Ga6SbAs5 (P31m)

Ga6SbAs5 was modelled from GaAs (P63mc) by replacing 16.7% of the As by Sb in an ordered pattern.

We optimised the atoms and lattice with plane-wave r2SCAN in VASP, keeping the symmetry. We then ran the hybrid HSE06@PBE (GPAW) on the result. For comparison we relaxed it with PBEsol (GPAW) and the machine-learned potential PET-MAD-S 1.6.

Computing times, on virtual CPUs of a shared Intel Xeon server
Method | k-points | One run
r2SCAN (VASP) | 4×4×4 | not given
r2SCAN (GPAW) | 4×4×4 | 9.3 min on 6 CPUs
PBEsol (GPAW) | 4×4×4 | 2.8 min on 2 CPUs
HSE06@PBE (GPAW) | 2×2×2 | 81 s on 2 CPUs
PET-MAD-S 1.6 | n/a | under 1 s on 1 CPU
One run is the wall time to compute the 12-atom cell from scratch, at fixed geometry with those k-points, plus any analysis of its bands, orbitals and charges, which differs between methods.

Spin-orbit coupling is left out of the properties listed below, though the crystal holds Sb. The hardness isn't simulated, but is estimated as 0.151 times the shear modulus, by Teter's empirical rule. In tests on known covalent crystals, that was typically within 20% of the measured hardness, and at times 50% off. It leaves out the hardening of real samples by alloying, dopants and other defects.

The crystal is trigonal, P31m (No. 157), with a = 7.012 Å, c = 6.676 Å. Its sites are Ga 1a (0, 0, 0.979), 2b (1/3, 2/3, 0.003), 3c (0, 0.3513, 0.505); Sb 1a (0, 0, 0.373); As 2b (1/3, 2/3, 0.374), 3c (0, 0.3385, 0.874).

Property | Method and value
Band gap (eV) | r2SCAN gives 0.55, HSE06@PBE gives 0.84, PBEsol gives 0.11
Formation energy (eV/atom) | r2SCAN gives −0.396, PBEsol gives −0.260, PET-MAD-S 1.6 gives −0.388
Volume per atom (Å³) | r2SCAN gives 23.69, PBEsol gives 23.86, PET-MAD-S 1.6 gives 23.77
Bulk modulus (GPa) | PBEsol gives 67, PET-MAD-S 1.6 gives 61
Vickers hardness estimate (GPa) | PBEsol gives 5.8, PET-MAD-S 1.6 gives 5.9
Harmonic-mean electron mass (m_e) | r2SCAN gives 0.055
Harmonic-mean hole mass (m_e) | r2SCAN gives 0.12

In r2SCAN the gap is direct; the conduction edge is mainly Ga s and As s.

At 0 K, PBEsol finds no imaginary vibration at the zone centre.